Relaxed structures: Mn3Fe3Ge2

One point defect at a time was put into Mn3Fe3Ge2: Fe-on-Ge antisite (site 2 of 2); C interstitial. The perfect cell has 32 atoms. Its lattice was held, and the atoms relaxed.

A neutral Fe-on-Ge antisite (site 2 of 2) in Mn3Fe3Ge2 (Amm2), 32-atom cell, spin-polarized, relaxed in PBE (doubtful):
{"group": "Cmm2", "cell": {"a": 8.335, "b": 10.312, "c": 8.908}, "sites": [["Fe", "2a", 0, 0, 0.1617], ["Fe", "2b", 0, 0.5, 0.1592], ["Fe", "2b", 0, 0.5, 0.6671], ["Fe", "4e", 0, 0.2533, 0.6595], ["Fe", "8f", 0.2477, 0.3716, 0.5814], ["Fe", "8f", 0.25, 0.1203, 0.0788], ["Ge", "2a", 0, 0, 0.667], ["Ge", "4c", 0.25, 0.25, 0.8309], ["Ge", "4d", 0.2478, 0.5, 0.336], ["Ge", "4e", 0, 0.2506, 0.1682], ["Mn", "4c", 0.25, 0.25, 0.342], ["Mn", "4d", 0.2449, 0.5, 0.835], ["Mn", "4e", 0, 0.1198, 0.9183], ["Mn", "4e", 0, 0.1294, 0.4212], ["Mn", "4e", 0, 0.3713, 0.4246], ["Mn", "4e", 0, 0.381, 0.9162]]}

A neutral C interstitial in Mn3Fe3Ge2 (Amm2), 32-atom cell, spin-polarized, relaxed in PBE:
33
Lattice="-4.1675 5.156 0 4.1675 5.156 0 0 0 -8.9078" pbc="T T T"
Mn -2.047 3.83 -8.231
Mn 2.114 3.831 -8.239
Mn -2.053 6.325 -8.239
Mn 2.12 6.326 -8.231
Ge 0.027 2.5 -7.488
Mn 0.027 5.078 -7.545
Ge 0.051 7.656 -7.489
Mn 0.027 10.234 -7.545
Fe -1.997 7.656 -6.053
Ge -2.068 5.075 -6.008
Ge 2.099 5.081 -6.008
Fe 2.111 7.656 -5.936
Fe -0.029 1.151 -5.263
Fe -0.029 3.849 -5.263
Fe 0.039 6.414 -5.211
Fe 0.039 8.898 -5.211
C 1.064 2.5 -4.529
Mn -2.056 3.738 -3.762
Mn 2.112 6.418 -3.762
Mn 2.176 3.81 -3.727
Mn -1.992 6.345 -3.727
Mn 0.045 7.656 -3.068
Mn -0.029 2.5 -2.997
Ge 0.053 5.075 -2.986
Ge 0.053 10.236 -2.986
Fe -2.047 5.078 -1.455
Fe 2.12 5.078 -1.455
Ge -2.047 7.656 -1.51
Ge 2.09 7.656 -1.507
Fe 0.026 1.177 -0.764
Fe 0.026 3.823 -0.764
Fe 0.03 6.323 -0.753
Fe 0.03 8.989 -0.753
